NaEuSn (P63mc)

The starting structure is that of LiLuSn (P63mc), with Lu replaced by Eu, and Li replaced by Na.

Method
VASP relaxed the atoms and the lattice in PBE+U, with PBE PAW potentials (Na_pv, Sn_d, Eu), a 520 eV cutoff, Gaussian smearing of 0.1 eV, U = 6 eV on Eu f and 3×3×4 k-points along the computed cell's own vectors. The spins are collinear and spin–orbit coupling is left out, so no moment has an orbital part. An atom's moment is the part within a sphere round it, so the atoms' moments needn't add up to the cell's. In a test, a search of spin orders like the one below ended with antiparallel spins for three in four known antiferromagnets, and with parallel ones for seven in eight ferromagnets.

Computing times, on virtual CPUs of a shared Intel Xeon server
Method | k-points | Work | Runs | Total CPU time
PBE+U (VASP) | 3×3×4 | 1 cell of 24 atoms, relaxed | 11 | 94 h
A total includes any relaxation, mostly from another method's geometry, and further runs for band edges, spin states, other properties or references, whose cells and meshes can differ.

The PBE+U formation energy is against the pure elements, each relaxed by the same method, and has no fitted corrections. In a test on known compounds, such values lay typically 0.05 eV per atom from measured enthalpies, and over 0.18 in one case of ten. It doesn't show whether the crystal is stable against other compounds.

Results
Net spin moment of the 24-atom cell: PBE+U gives 59.37 μB
Formation energy: PBE+U gives −0.345 eV/atom
Volume: PBE+U gives 31.99 Å³ per atom

In PBE+U the state given has parallel spins, and no gap or one of under 0.1 eV. Its spins started with sizes of 7 μB on Eu. The crystal was first relaxed from a start with parallel spins, and two other patterns of signs were then tried at that geometry. The first state is the one given. The nearest other had antiparallel spins that don't cancel, with a net moment of 30.21 μB for this cell, and lay 4 meV per atom of Eu above it. So small a difference leaves the true order open. The relaxation kept the symmetry of the atoms and their starting spins. Any distortions of under 0.02 Å were then averaged out.

Structure
The crystal is hexagonal (P63mc). Its 24-atom cell in POSCAR format:
NaEuSn
1.0
10.7409 0 0
-5.3705 9.3019 0
0 0 7.6843
Na Sn Eu
8 8 8
Direct
0.3337 0.1668 0.7713
0.8332 0.6663 0.7713
0.8332 0.1668 0.7713
0.6663 0.8332 0.2713
0.1668 0.3337 0.2713
0.1668 0.8332 0.2713
0.6667 0.3333 0.19
0.3333 0.6667 0.69
0.3333 0.1666 0.24
0.8334 0.6667 0.24
0.8334 0.1666 0.24
0.6667 0.8334 0.74
0.1666 0.3333 0.74
0.1666 0.8334 0.74
0.6667 0.3333 0.7578
0.3333 0.6667 0.2578
0.0221 0.5111 0.9951
0.4889 0.9779 0.9951
0.4889 0.5111 0.9951
0.9779 0.4889 0.4951
0.5111 0.0221 0.4951
0.5111 0.4889 0.4951
0 0 0.004
0 0 0.504

Spin moments in μB, in the same order of atoms:
PBE+U: 0.00 0.00 0.00 0.00 0.00 0.00 0.00 0.00 0.07 0.07 0.07 0.07 0.07 0.07 0.08 0.08 6.78 6.78 6.78 6.78 6.78 6.78 6.78 6.78